Relaxed structures: MgO

One point defect at a time was put into MgO: O vacancy; Mg interstitial; F interstitial. The perfect cell has 36 atoms. Its lattice was held, and the atoms relaxed.

A neutral O vacancy in MgO (P63mc), 36-atom cell, relaxed in PBEsol (VASP):
{"group": "R3m", "cell": {"a": 9.903, "c": 15.047}, "sites": [["Mg", "3a", 0, 0, 0.1098], ["Mg", "3a", 0, 0, 0.4423], ["Mg", "3a", 0, 0, 0.7792], ["Mg", "9b", 0.1105, 0.5553, 0.9427], ["Mg", "9b", 0.1106, 0.2211, 0.61], ["Mg", "9b", 0.111, 0.5555, 0.6105], ["Mg", "18c", 0.0003, 0.3335, 0.4431], ["O", "3a", 0, 0, 0.3101], ["O", "3a", 0, 0, 0.9772], ["O", "9b", 0.1109, 0.5554, 0.478], ["O", "9b", 0.111, 0.5555, 0.8103], ["O", "9b", 0.111, 0.222, 0.4775], ["O", "18c", 0.0002, 0.3333, 0.644]]}

A neutral F interstitial in MgO (P63mc), 36-atom cell, spin-polarized, relaxed in PBEsol (VASP):
{"group": "R3m", "cell": {"a": 9.903, "c": 15.047}, "sites": [["F", "3a", 0, 0, 0.7765], ["Mg", "9b", 0.1071, 0.2143, 0.3322], ["Mg", "9b", 0.1096, 0.5548, 0.6687], ["Mg", "9b", 0.1107, 0.5554, 0.3297], ["Mg", "9b", 0.2137, 0.1069, 0.829], ["Mg", "9b", 0.2205, 0.1102, 0.1653], ["Mg", "9b", 0.2213, 0.4427, 0.1691], ["O", "9b", 0.1006, 0.5503, 0.5385], ["O", "9b", 0.106, 0.553, 0.1969], ["O", "9b", 0.1094, 0.2187, 0.1994], ["O", "9b", 0.2169, 0.4339, 0.3548], ["O", "9b", 0.2214, 0.1107, 0.3697], ["O", "9b", 0.2217, 0.4434, 0.7007]]}
